Relaxed structures: IrRh3

The outermost plane of Ir on both faces of a (111) film of IrRh3 was replaced by Co, Sb or Pt. The film has 20 atoms in its cell. They relaxed, at the in-plane lattice that an earlier step gave it.

A (111) film of IrRh3, about 11 Å thick, relaxed in PBEsol (Quantum ESPRESSO):
20
Lattice="5.3617 0 0 -2.6808 4.6433 0 0 0 21.7574" pbc="T T F"
Rh 0 1.547 6.536
Rh -1.341 3.87 6.536
Rh 1.341 3.87 6.536
Ir 2.681 1.548 6.552
Rh 1.34 0.773 8.7
Rh 4.022 0.773 8.7
Ir 0 3.096 8.673
Rh 2.681 3.096 8.7
Ir 0 0 10.879
Rh 2.681 0 10.879
Rh -1.34 2.322 10.879
Rh 1.34 2.322 10.879
Rh 0 1.547 13.058
Ir 2.681 1.548 13.084
Rh -1.341 3.87 13.058
Rh 1.341 3.87 13.058
Rh 1.34 0.773 15.221
Rh 4.022 0.773 15.221
Ir 0 3.096 15.206
Rh 2.681 3.097 15.221

A (111) film of IrRh3, about 11 Å thick, relaxed in LDA (our DFT code):
20
Lattice="5.3617 0 0 -2.6808 4.6433 0 0 0 21.7574" pbc="T T F"
Rh 0 1.546 6.587
Ir 2.681 1.548 6.601
Rh -1.342 3.87 6.587
Rh 1.342 3.87 6.587
Rh 1.339 0.773 8.723
Rh 4.022 0.773 8.723
Ir 0 3.096 8.697
Rh 2.681 3.097 8.723
Ir 0 0 10.879
Rh 2.681 0 10.879
Rh -1.34 2.322 10.879
Rh 1.34 2.322 10.879
Rh 0 1.547 13.035
Rh -1.341 3.87 13.035
Rh 1.341 3.87 13.035
Ir 2.681 1.548 13.061
Rh 1.339 0.773 15.17
Rh 4.022 0.773 15.17
Ir 0 3.096 15.157
Rh 2.681 3.097 15.17

A (111) film of IrRh3, about 11 Å thick, relaxed in r2SCAN (our DFT code):
20
Lattice="5.3617 0 0 -2.6808 4.6433 0 0 0 21.7574" pbc="T T F"
Rh 0 1.547 6.508
Ir 2.681 1.548 6.528
Rh -1.341 3.87 6.508
Rh 1.341 3.87 6.508
Rh 1.339 0.773 8.687
Rh 4.022 0.773 8.687
Ir 0 3.096 8.653
Rh 2.681 3.097 8.687
Ir 0 0 10.879
Rh 2.681 0 10.879
Rh -1.34 2.322 10.879
Rh 1.34 2.322 10.879
Rh 0 1.547 13.07
Ir 2.681 1.548 13.104
Rh -1.341 3.87 13.07
Rh 1.341 3.87 13.07
Rh 1.34 0.773 15.249
Rh 4.022 0.773 15.249
Ir 0 3.096 15.229
Rh 2.681 3.096 15.249

A (111) film of IrRh3, about 11 Å thick, with Co for the outermost Ir, spin-polarized, relaxed in PBEsol (Quantum ESPRESSO):
20
Lattice="5.3617 0 0 -2.6808 4.6433 0 0 0 21.6736" pbc="T T F"
Rh 0 1.551 6.52
Rh -1.338 3.868 6.52
Rh 1.338 3.868 6.52
Co 2.681 1.548 6.582
Ir 0 3.096 8.624
Rh 1.345 0.776 8.658
Rh 4.017 0.776 8.658
Rh 2.681 3.091 8.658
Ir 0 0 10.837
Rh 2.681 0 10.837
Rh -1.34 2.322 10.837
Rh 1.34 2.322 10.837
Ir 2.681 1.548 13.05
Rh 0 1.553 13.015
Rh -1.336 3.867 13.015
Rh 1.336 3.867 13.015
Co 0 3.096 15.092
Rh 1.343 0.775 15.154
Rh 4.019 0.775 15.154
Rh 2.681 3.093 15.154

A (111) film of IrRh3, about 11 Å thick, with Co for the outermost Ir, spin-polarized, relaxed in LDA (our DFT code):
20
Lattice="5.3617 0 0 -2.6808 4.6433 0 0 0 21.6736" pbc="T T F"
Rh 0 1.55 6.573
Co 2.681 1.548 6.646
Rh -1.339 3.868 6.573
Rh 1.339 3.868 6.573
Rh 1.346 0.777 8.681
Rh 4.016 0.777 8.681
Ir 0 3.096 8.651
Rh 2.681 3.089 8.681
Ir 0 0 10.837
Rh 2.681 0 10.837
Rh -1.34 2.322 10.837
Rh 1.34 2.322 10.837
Ir 2.681 1.548 13.023
Rh 0 1.554 12.993
Rh -1.335 3.866 12.993
Rh 1.335 3.866 12.993
Co 0 3.096 15.028
Rh 1.342 0.775 15.1
Rh 4.02 0.775 15.1
Rh 2.681 3.094 15.1

A (111) film of IrRh3, about 11 Å thick, with Co for the outermost Ir, spin-polarized, relaxed in r2SCAN (our DFT code) (doubtful):
20
Lattice="5.3617 0 0 -2.6808 4.6433 0 0 0 21.6736" pbc="T T F"
Co 2.681 1.548 6.508
Rh 0 1.552 6.494
Rh -1.336 3.867 6.494
Rh 1.336 3.867 6.494
Rh 1.341 0.775 8.637
Rh 4.02 0.775 8.637
Ir 0 3.096 8.619
Rh 2.681 3.094 8.637
Ir 0 0 10.837
Rh 2.681 0 10.837
Rh -1.34 2.322 10.837
Rh 1.34 2.322 10.837
Rh 0 1.549 13.037
Rh -1.339 3.869 13.037
Rh 1.339 3.869 13.037
Ir 2.681 1.548 13.054
Rh 1.344 0.776 15.18
Rh 4.017 0.776 15.18
Co 0 3.096 15.166
Rh 2.681 3.091 15.18

A (111) film of IrRh3, about 11 Å thick, with Sb for the outermost Ir, relaxed in PBEsol (Quantum ESPRESSO):
20
Lattice="5.3617 0 0 -2.6808 4.6433 0 0 0 21.6736" pbc="T T F"
Sb 2.681 1.548 6.138
Rh 0 1.559 6.501
Rh -1.331 3.864 6.501
Rh 1.331 3.864 6.501
Ir 0 3.096 8.629
Rh 1.34 0.773 8.663
Rh 4.022 0.773 8.663
Rh 2.681 3.096 8.663
Ir 0 0 10.837
Rh 2.681 0 10.837
Rh -1.34 2.322 10.837
Rh 1.34 2.322 10.837
Rh 0 1.547 13.011
Ir 2.681 1.548 13.045
Rh -1.341 3.87 13.011
Rh 1.341 3.87 13.011
Rh 1.35 0.779 15.173
Rh 4.012 0.779 15.173
Rh 2.681 3.084 15.173
Sb 0 3.096 15.535

A (111) film of IrRh3, about 11 Å thick, with Sb for the outermost Ir, relaxed in LDA (our DFT code):
20
Lattice="5.3617 0 0 -2.6808 4.6433 0 0 0 21.6736" pbc="T T F"
Sb 2.681 1.548 6.214
Rh 0 1.56 6.548
Rh -1.33 3.863 6.548
Rh 1.33 3.863 6.548
Rh 1.338 0.773 8.686
Rh 4.023 0.773 8.686
Ir 0 3.096 8.652
Rh 2.681 3.098 8.686
Ir 0 0 10.837
Rh 2.681 0 10.837
Rh -1.34 2.322 10.837
Rh 1.34 2.322 10.837
Rh 0 1.546 12.987
Ir 2.681 1.548 13.021
Rh -1.342 3.871 12.987
Rh 1.342 3.871 12.987
Rh 1.351 0.78 15.126
Rh 4.011 0.78 15.126
Rh 2.681 3.084 15.126
Sb 0 3.096 15.459

A (111) film of IrRh3, about 11 Å thick, with Sb for the outermost Ir, relaxed in r2SCAN (our DFT code):
20
Lattice="5.3617 0 0 -2.6808 4.6433 0 0 0 21.6736" pbc="T T F"
Sb 2.681 1.548 6.082
Rh 0 1.559 6.476
Rh -1.331 3.864 6.476
Rh 1.331 3.864 6.476
Rh 1.341 0.774 8.648
Rh 4.02 0.774 8.648
Ir 0 3.096 8.613
Rh 2.681 3.095 8.648
Ir 0 0 10.837
Rh 2.681 0 10.837
Rh -1.34 2.322 10.837
Rh 1.34 2.322 10.837
Rh 0 1.549 13.025
Rh -1.34 3.869 13.025
Rh 1.34 3.869 13.025
Ir 2.681 1.548 13.06
Rh 1.35 0.779 15.198
Rh 4.012 0.779 15.198
Rh 2.681 3.085 15.198
Sb 0 3.096 15.591

A (111) film of IrRh3, about 11 Å thick, with Pt for the outermost Ir, relaxed in PBEsol (Quantum ESPRESSO):
20
Lattice="5.3617 0 0 -2.6808 4.6433 0 0 0 21.6736" pbc="T T F"
Pt 2.681 1.548 6.421
Rh 0 1.549 6.505
Rh -1.34 3.869 6.505
Rh 1.34 3.869 6.505
Ir 0 3.096 8.63
Rh 1.336 0.772 8.675
Rh 4.025 0.772 8.675
Rh 2.681 3.1 8.675
Ir 0 0 10.837
Rh 2.681 0 10.837
Rh -1.34 2.322 10.837
Rh 1.34 2.322 10.837
Rh 0 1.543 12.999
Ir 2.681 1.548 13.044
Rh -1.345 3.872 12.999
Rh 1.345 3.872 12.999
Rh 1.341 0.774 15.169
Rh 4.02 0.774 15.169
Rh 2.681 3.095 15.169
Pt 0 3.096 15.253

A (111) film of IrRh3, about 11 Å thick, with Pt for the outermost Ir, relaxed in LDA (our DFT code):
20
Lattice="5.3617 0 0 -2.6808 4.6433 0 0 0 21.6736" pbc="T T F"
Pt 2.681 1.548 6.475
Rh 0 1.548 6.555
Rh -1.34 3.869 6.555
Rh 1.34 3.869 6.555
Rh 1.335 0.771 8.697
Rh 4.026 0.771 8.697
Ir 0 3.096 8.654
Rh 2.681 3.101 8.697
Ir 0 0 10.837
Rh 2.681 0 10.837
Rh -1.34 2.322 10.837
Rh 1.34 2.322 10.837
Rh 0 1.542 12.976
Ir 2.681 1.548 13.02
Rh -1.346 3.872 12.976
Rh 1.346 3.872 12.976
Rh 1.341 0.774 15.118
Rh 4.021 0.774 15.118
Rh 2.681 3.095 15.118
Pt 0 3.096 15.198

A (111) film of IrRh3, about 11 Å thick, with Pt for the outermost Ir, relaxed in r2SCAN (our DFT code):
20
Lattice="5.3617 0 0 -2.6808 4.6433 0 0 0 21.6736" pbc="T T F"
Pt 2.681 1.548 6.377
Rh 0 1.55 6.477
Rh -1.338 3.868 6.477
Rh 1.338 3.868 6.477
Ir 0 3.096 8.607
Rh 1.336 0.772 8.668
Rh 4.025 0.772 8.668
Rh 2.681 3.1 8.668
Ir 0 0 10.837
Rh 2.681 0 10.837
Rh -1.34 2.322 10.837
Rh 1.34 2.322 10.837
Rh 0 1.543 13.006
Rh -1.344 3.872 13.006
Rh 1.344 3.872 13.006
Ir 2.681 1.548 13.067
Rh 1.342 0.775 15.196
Rh 4.019 0.775 15.196
Rh 2.681 3.093 15.196
Pt 0 3.096 15.297
